Relaxed structures: Ru2RhNi2Al5

In Ru2RhNi2Al5, every Al atom was replaced by Ti, Co, Ga or Pt. Each began in the structure of Ru2RhNi2Al5, and the atoms and the lattice relaxed within its symmetry.

Ru2RhNi2Al5 (R-3m), relaxed in PBEsol (VASP):
{"group": "R-3m", "cell": {"a": 4.146, "c": 25.424}, "sites": [["Al", "3a", 0, 0, 0], ["Al", "6c", 0, 0, 0.2004], ["Al", "6c", 0, 0, 0.3984], ["Ni", "6c", 0, 0, 0.2996], ["Rh", "3b", 0, 0, 0.5], ["Ru", "6c", 0, 0, 0.0973]]}

Ru2RhNi2Ti5 (R-3m), relaxed in PBEsol (VASP):
{"group": "R-3m", "cell": {"a": 4.252, "c": 26.447}, "sites": [["Ni", "6c", 0, 0, 0.2922], ["Rh", "3b", 0, 0, 0.5], ["Ru", "6c", 0, 0, 0.0999], ["Ti", "3a", 0, 0, 0], ["Ti", "6c", 0, 0, 0.2008], ["Ti", "6c", 0, 0, 0.3945]]}

Ru2RhNi2Co5 (R-3m), spin-polarized, unstable to distortion according to a learned potential, relaxed in PBEsol (VASP):
{"group": "R-3m", "cell": {"a": 4.019, "c": 24.708}, "sites": [["Co", "3a", 0, 0, 0], ["Co", "6c", 0, 0, 0.2102], ["Co", "6c", 0, 0, 0.399], ["Ni", "6c", 0, 0, 0.3058], ["Rh", "3b", 0, 0, 0.5], ["Ru", "6c", 0, 0, 0.1048]]}

Ru2RhNi2Ga5 (R-3m), relaxed in PBEsol (VASP):
{"group": "R-3m", "cell": {"a": 4.166, "c": 25.65}, "sites": [["Ga", "3a", 0, 0, 0], ["Ga", "6c", 0, 0, 0.2005], ["Ga", "6c", 0, 0, 0.3971], ["Ni", "6c", 0, 0, 0.2984], ["Rh", "3b", 0, 0, 0.5], ["Ru", "6c", 0, 0, 0.0967]]}

Ru2RhNi2Pt5 (R-3m), unstable to distortion according to a learned potential, relaxed in PBEsol (VASP):
{"group": "R-3m", "cell": {"a": 4.284, "c": 26.286}, "sites": [["Ni", "6c", 0, 0, 0.3033], ["Pt", "3a", 0, 0, 0], ["Pt", "6c", 0, 0, 0.2094], ["Pt", "6c", 0, 0, 0.3965], ["Rh", "3b", 0, 0, 0.5], ["Ru", "6c", 0, 0, 0.1079]]}

Ru2RhNi2Ga5 (R-3m), held on the lattice of Ru2RhNi2Al5, relaxed in r2SCAN (VASP):
{"group": "R-3m", "cell": {"a": 4.151, "c": 25.457}, "sites": [["Ga", "3a", 0, 0, 0], ["Ga", "6c", 0, 0, 0.2006], ["Ga", "6c", 0, 0, 0.3971], ["Ni", "6c", 0, 0, 0.2989], ["Rh", "3b", 0, 0, 0.5], ["Ru", "6c", 0, 0, 0.0968]]}

Ru2RhNi2Ga5 (R-3m), held on the lattice of Ru2RhNi2Al5, relaxed in PBEsol (VASP):
{"group": "R-3m", "cell": {"a": 4.146, "c": 25.424}, "sites": [["Ga", "3a", 0, 0, 0], ["Ga", "6c", 0, 0, 0.2006], ["Ga", "6c", 0, 0, 0.397], ["Ni", "6c", 0, 0, 0.2986], ["Rh", "3b", 0, 0, 0.5], ["Ru", "6c", 0, 0, 0.0969]]}
